Crystal record: BAl2PAs2 (Imm2)

BAl2PAs2 was derived from GaAl2PAs2 (Imm2; itself made from AlAs by substitution) by replacing Ga by B.

We optimised the atoms and lattice with plane-wave PBE in Quantum ESPRESSO, keeping the symmetry. We then ran G0W0@PBE (VASP) on the result. For comparison we relaxed it with the machine-learned potential PET-OMAD-S.

Computing times, on virtual CPUs of a shared server
Method | k-points | One run
PBE (Quantum ESPRESSO) | 6×6×6 | not given
MS2 (GPAW) | 6×6×6 | 4.8 min on 2 CPUs
HSE06@PBE (GPAW) | 4×4×4 | 1.9 min on 2 CPUs
G0W0@PBE (VASP) | 3×3×3 | not given
PET-OMAD-S | n/a | under 1 s on 1 CPU
One run is the wall time to compute the 6-atom cell from scratch, at fixed geometry with those k-points, plus any analysis of its bands, orbitals and charges, which differs between methods.

The G0W0@PBE k-mesh misses a band edge, which was reached by a step of 0.13 eV along the PBE bands. The formation energy's elemental references include orthorhombic P. The hardness isn't simulated, but is estimated as 0.151 times the shear modulus, by Teter's empirical rule. In tests on known covalent crystals, that was typically within 20% of the measured hardness, and at times 50% off. It leaves out the hardening of real samples by alloying, dopants and other defects.

Orthorhombic, Imm2 (No. 44), with a = 3.715 Å, b = 11.376 Å, c = 5.434 Å
Al 4d (0, 0.1579, 0.992)
P 2a (0, 0, 0.703)
B 2b (0, 1/2, 0.007)
As 4d (0, 0.3502, 0.779)

Band gap (eV): PBE gives 0.56, G0W0@PBE gives 1.31
Formation energy (eV/atom): PBE gives −0.236, PET-OMAD-S gives −0.212
Volume per atom (Å³): PBE gives 19.14, PET-OMAD-S gives 18.59
Bulk modulus (GPa): PET-OMAD-S gives 88
Vickers hardness estimate (GPa): PET-OMAD-S gives 7.6
Shear modulus (GPa): PET-OMAD-S gives 51

In PBE the gap is indirect; the valence edge is mainly As p.

At 0 K, PBE finds no imaginary vibration at the zone centre.